Relaxed structures: Fe6PtNi

Biaxial strain was applied to Fe6PtNi in the (110) plane. Positive strain is tensile. Indices refer to the conventional cell of the ordered crystal (I4/mmm). On the cubic axes of the simpler crystal in which Ni and Pt aren't told apart, (110) is of the type {100}. The atoms and the rest of the lattice relaxed, so that the only stress is the imposed one.

Fe6PtNi (Fm-3m), +0.75% biaxial strain in the (110) plane, spin-polarized, relaxed in PBEsol (Quantum ESPRESSO) (doubtful):
{"group": "Fmmm", "cell": {"a": 7.121, "b": 7.268, "c": 7.318}, "sites": [["Fe", "8c", 0, 0.25, 0.25], ["Fe", "8d", 0.25, 0, 0.25], ["Fe", "8e", 0.25, 0.25, 0], ["Ni", "4b", 0, 0, 0.5], ["Pt", "4a", 0, 0, 0]]}

Fe6PtNi (Fm-3m), +1.5% biaxial strain in the (110) plane, spin-polarized, relaxed in PBEsol (Quantum ESPRESSO) (doubtful):
{"group": "Fmmm", "cell": {"a": 7.023, "b": 7.322, "c": 7.373}, "sites": [["Fe", "8c", 0, 0.25, 0.25], ["Fe", "8d", 0.25, 0, 0.25], ["Fe", "8e", 0.25, 0.25, 0], ["Ni", "4b", 0, 0, 0.5], ["Pt", "4a", 0, 0, 0]]}

Fe6PtNi (Fm-3m), +2.25% biaxial strain in the (110) plane, spin-polarized, relaxed in PBEsol (Quantum ESPRESSO) (doubtful):
{"group": "Fmmm", "cell": {"a": 6.921, "b": 7.376, "c": 7.427}, "sites": [["Fe", "8c", 0, 0.25, 0.25], ["Fe", "8d", 0.25, 0, 0.25], ["Fe", "8e", 0.25, 0.25, 0], ["Ni", "4b", 0, 0, 0.5], ["Pt", "4a", 0, 0, 0]]}

Fe6PtNi (Fm-3m), +2.25% biaxial strain in the (110) plane, other dimensions held, spin-polarized, relaxed in PBEsol (Quantum ESPRESSO):
{"group": "Fmmm", "cell": {"a": 7.214, "b": 7.376, "c": 7.427}, "sites": [["Fe", "8c", 0, 0.25, 0.25], ["Fe", "8d", 0.25, 0, 0.25], ["Fe", "8e", 0.25, 0.25, 0], ["Ni", "4b", 0, 0, 0.5], ["Pt", "4a", 0, 0, 0]]}
